Computed properties of NaAg3Br3I (Cm)

This crystal was built from Ag4Br3I (I-42m) by replacing 25% of the Ag by Na in an ordered pattern.

How was it computed?
The geometry is from r2SCAN (our DFT code, 500 eV cutoff) under symmetry constraints. Single-point runs followed with the hybrid HSE06 (VASP). Values from PBEsol (our DFT code) follow a separate relaxation.

Computing times, on virtual CPUs of a shared AMD EPYC server
Method | k-points | One run
r2SCAN (our DFT code) | 6×6×6 | 2.8 min on 1 CPU
PBEsol (our DFT code) | 6×6×6 | 97 s on 1 CPU
r2SCAN+D3(BJ)-ATM (our DFT code) | 6×6×6 | 1.7 min on 1 CPU
HSE06 (VASP) | 3×3×3 | not given
One run is the wall time to compute the 8-atom cell from scratch, at fixed geometry with those k-points, plus any analysis of its bands, orbitals and charges, which differs between methods.

Spin-orbit coupling is left out of the properties listed below, though the crystal holds I. The formation energy's elemental references include the Br2 molecule and the I2 molecule.

What does the calculation predict?
Property | Method and value
Band gap (eV) | r2SCAN gives 2.16, HSE06 gives 2.95, PBEsol gives 1.51
Formation energy (eV/atom) | r2SCAN gives −0.801, PBEsol gives −0.658
Volume per atom (Å³) | r2SCAN gives 32.68, PBEsol gives 31.16
Bulk modulus (GPa) | PBEsol gives 16

In r2SCAN the gap is direct; the valence edge is mainly Ag d, Br p and I p; the conduction edge is mainly Ag s and Na s. Local-orbital LDA in the program CP2K has no result, as its relaxation didn't settle in 14 steps. Local-orbital PBEsol in the program SIESTA has no result, as it relaxes the crystal to another structure.

What is known of its stability?
At 0 K, r2SCAN finds a vibration that is very soft or unstable.

Where are the atoms?
The crystal is monoclinic (Cm). Its primitive cell in fractional coordinates:
a, b, c = 7.916, 7.686, 7.869 Å; α, β, γ = 131.47°, 132.21°, 69.78°
Br 0.5185 0.5 0
Br 0.2472 0.777 0.5253
Br 0.7219 0.2517 0.4747
Na 0.1441 0.5734 0
Ag 0.3697 0.3933 0.5097
Ag 0.632 0.1196 0
Ag 0.86 0.8836 0.4903
I 0.0066 0.0013 0